Computed properties of Mg2CdZnS4 (P3m1)

The starting structure is that of ZnS (P6_3mc), with 1/2 of the Zn replaced by Mg and 1/4 of the Zn replaced by Cd in one ordered arrangement.

Method
The geometry is from PBE (VASP, 450 eV cutoff) under symmetry constraints. Values from the machine-learned potential SevenNet-0+D3(BJ) follow a separate relaxation.

The formation energy's elemental references include the S8 molecule.

Properties
Band gap (eV): PBE gives 1.92
Formation energy (eV/atom): PBE gives −1.054, SevenNet-0+D3(BJ) gives −1.121
Volume per atom (Å³): PBE gives 23.06, SevenNet-0+D3(BJ) gives 22.26
Mean static permittivity: PBE gives 8.3
Bulk modulus (GPa): PBE gives 57, SevenNet-0+D3(BJ) gives 62
Harmonic-mean electron mass (m_e): PBE gives 0.199
Harmonic-mean hole mass (m_e): PBE gives 0.59
Mean electronic permittivity: PBE gives 4.94

In PBE the gap is direct; the valence edge is mainly S p; the conduction edge is mainly S s and Zn s.

Stability
At 0 K, PBE finds no imaginary vibration at the zone centre.

Structure
data_Mg2CdZnS4
_symmetry_space_group_name_H-M 'P3m1'
_symmetry_Int_Tables_number 156
_cell_length_a 4.03
_cell_length_b 4.03
_cell_length_c 13.119
_cell_angle_alpha 90
_cell_angle_beta 90
_cell_angle_gamma 120
loop_
_atom_site_label
_atom_site_fract_x
_atom_site_fract_y
_atom_site_fract_z
Mg1 0.3333 0.6667 0.4891
Mg2 0.3333 0.6667 0.0075
S1 0 0 0.9474
S2 0.6667 0.3333 0.4302
S3 0.3333 0.6667 0.6769
S4 0.3333 0.6667 0.1958
Zn1 0.6667 0.3333 0.2507
Cd1 0 0 0.7524

Mg has 4 S at 2.45 to 2.47 Å; Zn has 4 S at 2.36 to 2.44 Å; Cd has 4 S at 2.53 to 2.56 Å.

Computing times, on virtual CPUs of a shared server
Method | k-points | One run
PBE (VASP) | 7×7×2 | 62 s on 1 CPU
SevenNet-0+D3(BJ) | n/a | under 1 s on 1 CPU
One run is the wall time to compute the 8-atom cell from scratch, at fixed geometry with those k-points, plus any analysis of its bands, orbitals and charges, which differs between methods.